Relaxed structures: NaBiF2Br2

One point defect at a time was put into strained NaBiF2Br2: Na vacancy; Br-on-Na antisite. The perfect cell has 24 atoms. Its lattice was held, and the atoms relaxed.

NaBiF2Br2 (P4mm), under +2% of biaxial strain in the (001) plane, relaxed in PBE (GPAW):
{"group": "P4mm", "cell": {"a": 4.184, "c": 7.016}, "sites": [["Bi", "1a", 0, 0, 0.8108], ["Br", "1a", 0, 0, 0.3786], ["Br", "1b", 0.5, 0.5, 0.6484], ["F", "2c", 0, 0.5, 0.9873], ["Na", "1b", 0.5, 0.5, 0.1875]]}

A neutral Na vacancy in NaBiF2Br2 (P4mm), under +2% of biaxial strain in the (001) plane, 24-atom cell, spin-polarized, relaxed in PBE (GPAW):
{"group": "I4mm", "cell": {"a": 8.368, "c": 14.033}, "sites": [["Bi", "8c", 0.248, 0.248, 0.8403], ["Br", "2a", 0, 0, 0.4303], ["Br", "2a", 0, 0, 0.9237], ["Br", "4b", 0, 0.5, 0.4297], ["Br", "8c", 0.2465, 0.2465, 0.0591], ["F", "8d", 0, 0.248, 0.2549], ["F", "8d", 0, 0.263, 0.7594], ["Na", "2a", 0, 0, 0.1595], ["Na", "4b", 0, 0.5, 0.1581]]}

A neutral Br-on-Na antisite in NaBiF2Br2 (P4mm), under +2% of biaxial strain in the (001) plane, 24-atom cell, spin-polarized, relaxed in PBE (GPAW):
{"group": "I4mm", "cell": {"a": 8.368, "c": 14.033}, "sites": [["Bi", "8c", 0.2494, 0.2494, 0.8417], ["Br", "2a", 0, 0, 0.4036], ["Br", "2a", 0, 0, 0.6238], ["Br", "2a", 0, 0, 0.9305], ["Br", "4b", 0, 0.5, 0.4324], ["Br", "8c", 0.249, 0.249, 0.5647], ["F", "8d", 0, 0.2556, 0.2525], ["F", "8d", 0, 0.2666, 0.7656], ["Na", "2a", 0, 0, 0.1637], ["Na", "4b", 0, 0.5, 0.1579]]}
